Orthorhombic Ti4NiPd from first principles

Ti4NiPd was modelled from Pt2Pd (I4/mmm) by replacing 50% of the Pd by Au in an ordered pattern, then replacing Pt by Ti, then replacing Au by Ni.

Method
Our DFT code relaxed the cell in r2SCAN, with our DFT code's soft PAW datasets, plane waves to 500 eV, Gaussian smearing of 0.1 eV. A copy was also relaxed with the hybrid HSE06 (our DFT code) and PBEsol (our DFT code).

Computing times, on virtual CPUs of a shared AMD EPYC server
Method | k-points | One run
r2SCAN (our DFT code) | 9×9×8 | 66 s on 1 CPU
PBEsol (our DFT code) | 9×9×8 | 47 s on 1 CPU
LAK (VASP) | 9×9×8 | not given
OFR2 (VASP) | 9×9×8 | not given
HSE06 (our DFT code) | 7×7×7 | 47 s on 4 CPUs
RPA@r2SCAN (VASP) | n/a | not given
One run is the wall time to compute the 6-atom cell from scratch, at fixed geometry with those k-points, plus any analysis of its bands, orbitals and charges, which differs between methods. The RPA's time for a cell covers about twenty starts of its program, on the primitive cell and several k-meshes, which count as one run.

The properties listed below are for a state with no moment on Ni. HSE06 tends to make a metal's bands too wide and its moments too large, so a GGA is often nearer to measurement. The density of states is a broadened average over interpolated bands, and can be 20% or more from the value at the Fermi level itself.

Structure
The crystal is orthorhombic (Cmmm). Its primitive cell in JSON:
{"lattice_angstrom": [[1.5264, 1.5264, -4.9108], [1.5263, 1.5263, 4.9108], [3.0491, -3.0491, 0.0]], "species": ["Ni", "Pd", "Ti", "Ti", "Ti", "Ti"], "fractional": [[0.0, 0.0, 0.0], [0.5, 0.5, 0.5], [0.6615, 0.3385, 0.0], [0.1605, 0.8395, 0.5], [0.8395, 0.1605, 0.5], [0.3385, 0.6615, 0.0]]}

Properties
Property | r2SCAN | HSE06 | PBEsol
Formation energy (eV/atom) | −0.361 | −0.374 | −0.372
Volume per atom (Å³) | 15.24 | 15.17 | 14.88
Bulk modulus (GPa) | n/a | 156 | 155
Density of states at E_F (states/eV per atom) | 0.63 | 0.51 | 0.67
Shear modulus (GPa) | n/a | 69 | 67
Debye temperature from elasticity (K) | n/a | 437 | 429

It has no band gap in r2SCAN. It has none in HSE06 either. The force field EAM disagrees on the shear modulus, giving 28 GPa.

Stability
At 0 K, r2SCAN finds no imaginary vibration at the zone centre. The RPA's numerical error is about 5 meV per atom in a crystal with a clear gap and 15 in one without, or at times three times that, so it doesn't resolve smaller differences. Its formation energies count from magnetic elements whose own energies can be 0.1 to 0.2 eV per atom off. In RPA@r2SCAN (VASP), at the r2SCAN geometry, this crystal's formation energy from the elements is −0.366 eV/atom.